Monoclinic Cu2TaCo3 from first principles

This crystal was derived from Ti2TaCo3 (Cm; itself made from Ti by substitution) by replacing Ti by Cu.

PBEsol: plane-wave DFT (our DFT code), gave the structure
PET-OMat-S: machine-learned potential, relaxed for itself
r2SCAN: meta-GGA DFT (our DFT code), at the PBEsol geometry
LDA: plane-wave DFT (VASP), at the PBEsol geometry

Computing times, on virtual CPUs of a shared Intel Xeon (Granite Rapids) server
Method | k-points | One run
PBEsol (our DFT code) | 9×9×4 | 2.4 min on 16 CPUs
LDA (VASP) | 9×9×4 | not given
r2SCAN (our DFT code) | 9×9×4 | 4.4 min on 8 CPUs
PET-OMat-S | n/a | under 1 s on 1 CPU
One run is the wall time to compute the 12-atom cell from scratch, at fixed geometry with those k-points, plus any analysis of its bands, orbitals and charges, which differs between methods.

The density of states is a broadened average over interpolated bands, and can be 20% or more from the value at the Fermi level itself. Bulk Cu2TaCo3 was computed with parallel spins. At its relaxed geometry under PBEsol, one antiparallel start ends within 15 meV per magnetic atom, so the true order is left open.

The crystal is monoclinic (Cm). Its primitive cell in extended XYZ format, in Å:
12
Lattice="0 -3.5809 0 -0.0596 1.7904 -5.3156 7.4331 0 -0.0708" pbc="T T T"
Cu 4.635 -1.79 -1.04
Cu 6.505 0 -1.038
Cu 2.695 -1.79 -2.595
Cu 1.02 -1.79 -4.418
Co 0.962 -1.79 -0.931
Co 2.698 0 -0.92
Co 0.93 0 -2.592
Co 4.541 0 -2.706
Co 6.551 -1.79 -2.744
Co 2.689 0 -4.472
Ta 4.386 -1.79 -4.453
Ta 6.629 0 -4.411

Formation energy (eV/atom): PBEsol gives 0.082, PET-OMat-S gives 0.087
Spin moment per atom (μB): PBEsol gives 0.38, r2SCAN gives 0.63, LDA gives 0.33
Volume per atom (Å³): PBEsol gives 11.79, PET-OMat-S gives 12.30
Bulk modulus (GPa): PET-OMat-S gives 170
Density of states within 0.4 eV of E_F (states/eV per atom): PBEsol gives 0.98, r2SCAN gives 0.78, LDA gives 1.06

It has no band gap in PBEsol, and the states at the Fermi level are mainly Co d.

At 0 K, PET-OMat-S finds no imaginary vibration in a supercell of 48 atoms. In PBEsol it is unstable against its elements.